Nb2Ag (I4/mmm)

This crystal was derived from Ti2Ag (I4/mmm) by replacing Ti by Nb.

How was it computed?
We optimised the atoms and lattice with plane-wave r2SCAN in VASP, keeping the symmetry. For comparison we relaxed it with PBEsol (VASP) and the machine-learned potential MACE-MPA-0.

Computing times, on virtual CPUs of a shared AMD EPYC server
Method | k-points | One run
r2SCAN (VASP) | 14×14×14 | not given
PBEsol (VASP) | 14×14×14 | not given
r2SCAN+rVV10 (VASP) | 14×14×14 | not given
RPA@PBEsol (VASP) | n/a | not given
MACE-MPA-0 | n/a | under 1 s on 1 CPU
PBEsol+DMFT (w2dynamics) | 18×18×18 | 8.3 min on 8 CPUs
One run is the wall time to compute the 3-atom cell from scratch, at fixed geometry with those k-points, plus any analysis of its bands, orbitals and charges, which differs between methods. The RPA's time for a cell covers about twenty starts of its program, on the primitive cell and several k-meshes, which count as one run. DMFT's k-points and times are for primitive cells, which can have fewer atoms, and one run covers its bands and all the iterations of its loop.

A machine-learned potential finds that this structure, once disturbed, distorts and gains at least 48 meV per atom. The Fermi velocity is from interpolated bands, which at times puts it 10 to 20% too low. The density of states is a broadened average over interpolated bands, and can be 20% or more from the value at the Fermi level itself.

Where are the atoms?
{"space_group": "I4/mmm (No. 139)", "abc_angstrom": [2.772, 2.772, 13.804], "angles": [90, 90, 90], "sites": [["Nb", "4e", 0, 0, 0.3337], ["Ag", "2a", 0, 0, 0]]}

What does the calculation predict?
Formation energy (eV/atom): r2SCAN gives 0.125, PBEsol gives 0.107, MACE-MPA-0 gives 0.088
Volume per atom (Å³): r2SCAN gives 17.67, PBEsol gives 17.14, MACE-MPA-0 gives 17.99
Density of states at E_F (states/eV per atom): r2SCAN gives 0.65, PBEsol gives 0.70
Mean Fermi velocity (10⁵ m/s): r2SCAN gives 5.6, PBEsol gives 5.3

It has no band gap in r2SCAN, and the states at the Fermi level are mainly Nb d. Dynamical mean-field theory (PBEsol+DMFT in w2dynamics; U = 3 eV and J = 0.48 eV on Nb d) describes the paramagnet at 600 K. Such results depend on U and J. The paramagnet is a Fermi liquid. It has a mass enhancement of 1.1 and no large unscreened d moment.

What is known of its stability?
At 0 K, MACE-MPA-0 finds it unstable against strain. In r2SCAN it is unstable against its elements. The RPA's numerical error is about 5 meV per atom in a crystal with a clear gap and 15 in one without (40 in a magnetic metal), or at times three times that, so it doesn't resolve smaller differences. In RPA@PBEsol (VASP), at the r2SCAN geometry and so with some strain energy, this crystal's formation energy from the elements is 0.130 eV/atom.